Relaxed structures: Zr2AgC

Biaxial strain was applied to Zr2AgC in the (0001) plane. Positive strain is tensile. Indices refer to the conventional cell of the ordered crystal (P63/mmc). The atoms and the rest of the lattice relaxed, so that the only stress is the imposed one.

Zr2AgC (P63/mmc), relaxed in PBEsol (VASP):
{"group": "P6_3/mmc", "cell": {"a": 3.259, "c": 14.631}, "sites": [["Ag", "2d", "1/3", "2/3", 0.75], ["C", "2a", 0, 0, 0], ["Zr", "4f", "1/3", "2/3", 0.0872]]}

Zr2AgC (P63/mmc), -1% biaxial strain in the (0001) plane, relaxed in PBEsol (VASP):
{"group": "P6_3/mmc", "cell": {"a": 3.226, "c": 14.738}, "sites": [["Ag", "2d", "1/3", "2/3", 0.75], ["C", "2a", 0, 0, 0], ["Zr", "4f", "1/3", "2/3", 0.0871]]}

Zr2AgC (P63/mmc), -0.5% biaxial strain in the (0001) plane, relaxed in PBEsol (VASP):
{"group": "P6_3/mmc", "cell": {"a": 3.242, "c": 14.685}, "sites": [["Ag", "2d", "1/3", "2/3", 0.75], ["C", "2a", 0, 0, 0], ["Zr", "4f", "1/3", "2/3", 0.0871]]}

Zr2AgC (P63/mmc), +0.5% biaxial strain in the (0001) plane, relaxed in PBEsol (VASP):
{"group": "P6_3/mmc", "cell": {"a": 3.275, "c": 14.575}, "sites": [["Ag", "2d", "1/3", "2/3", 0.75], ["C", "2a", 0, 0, 0], ["Zr", "4f", "1/3", "2/3", 0.0872]]}

Zr2AgC (P63/mmc), +1% biaxial strain in the (0001) plane, relaxed in PBEsol (VASP):
{"group": "P6_3/mmc", "cell": {"a": 3.291, "c": 14.513}, "sites": [["Ag", "2d", "1/3", "2/3", 0.75], ["C", "2a", 0, 0, 0], ["Zr", "4f", "1/3", "2/3", 0.0873]]}

Zr2AgC (P63/mmc), +1% biaxial strain in the (0001) plane, other dimensions held, relaxed in PBEsol (VASP):
{"group": "P6_3/mmc", "cell": {"a": 3.291, "c": 14.631}, "sites": [["Ag", "2d", "1/3", "2/3", 0.75], ["C", "2a", 0, 0, 0], ["Zr", "4f", "1/3", "2/3", 0.0868]]}
